Computed properties of Bi2TiMoO8 (C2)

The starting structure is that of BiVO4 (C2/c), with V replaced by equal parts of Ti and Mo in one ordered arrangement.

Method
VASP relaxed the cell in PBE, with PBE PAW potentials (O, Ti_sv, Mo_sv, Bi_d), a 520 eV cutoff, Gaussian smearing of 0.02 eV. That geometry also served for the hybrid HSE06 (VASP). A copy was also relaxed with the machine-learned potential PET-MAD-S 1.6.

Computing times, on virtual CPUs of a shared server
Method | k-points | One run
PBE (VASP) | 5×5×7 | not given
MS2 (GPAW) | 5×5×7 | 13 min on 8 CPUs
HSE06 (VASP) | 3×3×4 | not given
PET-MAD-S 1.6 | n/a | under 1 s on 1 CPU
One run is the wall time to compute the 12-atom cell from scratch, at fixed geometry with those k-points, plus any analysis of its bands, orbitals and charges, which differs between methods.

The HSE06 k-mesh misses a band edge, which was reached by a step of 0.16 eV along the PBE bands. Spin-orbit coupling is left out of the properties listed below, though the crystal holds Bi. In PBE, the valence edge lies off the points of symmetry and was only roughly located, which at times puts the hole mass 10% or more off.

Properties
Property | Method and value
Band gap (eV) | PBE gives 1.82, HSE06 gives 2.80
Formation energy (eV/atom) | PBE gives −1.971
Volume per atom (Å³) | PBE gives 13.52, PET-MAD-S 1.6 gives 13.08
Harmonic-mean hole mass (m_e) | PBE gives 1.19

In PBE the gap is indirect; the valence edge is mainly O p; the conduction edge is mainly Mo d. Local-orbital PBEsol in the program CP2K has no result, as its relaxation didn't settle in 14 steps.

Stability
At 0 K, PET-MAD-S 1.6 finds it unstable against strain.

Structure
The crystal is monoclinic (C2). Its primitive cell in fractional coordinates:
a, b, c = 6.863, 6.863, 5.265 Å; α, β, γ = 112.13°, 112.13°, 114.41°
O 0.8977 0.8067 0.0911
O 0.1933 0.1023 0.9089
O 0.615 0.6966 0.4051
O 0.3034 0.385 0.5949
O 0.9615 0.5442 0.594
O 0.4558 0.0385 0.406
O 0.5323 0.9594 0.9142
O 0.0406 0.4677 0.0858
Ti 0.3714 0.6286 0.5
Mo 0.1329 0.8671 0
Bi 0.874 0.126 0.5
Bi 0.6221 0.3779 0